Relaxed structures: Mg2MnB6

Films of Mg2MnB6 with (001) faces were cut to different thicknesses. Each has the bulk's composition, and bare surfaces. Indices refer to the conventional cell of the ordered crystal (C2/m). On the hexagonal axes of the simpler crystal in which Mg and Mn aren't told apart, (001) is of the type {10-11}. The in-plane lattice was held at the bulk's, and all atoms relaxed.

Mg2MnB6 (C2/m), spin-polarized, relaxed in PBE (Quantum ESPRESSO):
{"group": "C2/m", "cell": {"a": 8.589, "b": 3.032, "c": 6.218, "beta": 95.12}, "sites": [["B", "4i", 0.0526, 0, 0.3826], ["B", "4i", 0.1067, 0.5, 0.2696], ["B", "4i", 0.2209, 0.5, 0.0541], ["Mg", "4i", 0.1672, 0.5, 0.6672], ["Mn", "2a", 0, 0, 0]]}

The (001) surface of Mg2MnB6 (C2/m), 6.2 Å film, spin-polarized, relaxed in PBE (Quantum ESPRESSO):
9
Lattice="4.5542 0 0 -1.0095 2.8594 0 0 0 17.739" pbc="T T F"
Mg 0.465 1.772 6.705
B 2.727 2.571 6.695
B 2.792 0.986 7.08
B 1.765 0.623 8.579
Mn 3.021 2.675 8.869
B 0.733 1.867 9.16
B -0.294 1.504 10.659
Mg 2.032 0.718 11.034
B 3.316 2.778 11.044

The (001) surface of Mg2MnB6 (C2/m), 12.4 Å film, spin-polarized, relaxed in PBE (Quantum ESPRESSO):
18
Lattice="4.5542 0 0 -1.0095 2.8594 0 0 0 23.9324" pbc="T T F"
Mg 0.44 1.763 6.73
B 2.71 2.565 6.732
B 2.777 0.98 7.069
B 1.744 0.616 8.545
Mn 2.958 2.652 8.936
B 0.72 1.862 9.17
B -0.313 1.498 10.528
Mg 1.989 0.702 10.936
B 3.247 2.754 11.242
B 2.272 2.41 12.69
Mg -0.015 1.603 12.996
B 2.287 0.807 13.404
B 1.254 0.443 14.762
Mn 2.561 2.512 14.996
B 0.23 1.689 15.387
B 3.751 1.324 16.863
Mg 1.534 0.542 17.203
B 2.809 2.6 17.201

The (001) surface of Mg2MnB6 (C2/m), 18.6 Å film, spin-polarized, relaxed in PBE (Quantum ESPRESSO):
27
Lattice="4.5542 0 0 -1.0095 2.8594 0 0 0 30.1257" pbc="T T F"
Mg 0.456 1.769 6.723
B 2.728 2.571 6.731
B 2.791 0.986 7.07
B 1.751 0.618 8.542
Mn 2.962 2.654 8.934
B 0.727 1.865 9.166
B -0.308 1.499 10.526
Mg 1.993 0.704 10.936
B 3.253 2.756 11.239
B 2.276 2.411 12.685
Mg -0.021 1.6 13.002
B 2.277 0.804 13.391
B 1.248 0.441 14.724
Mn 2.498 2.49 15.063
B 0.203 1.679 15.402
B 3.728 1.316 16.734
Mg 1.472 0.52 17.124
B 2.719 2.568 17.44
B 1.742 2.223 18.887
Mg 4.012 1.416 19.19
B 1.759 0.621 19.6
B 0.723 0.255 20.96
Mn 2.033 2.326 21.192
B -0.3 1.502 21.583
B 3.213 1.135 23.055
Mg 0.995 0.351 23.403
B 2.267 2.408 23.395
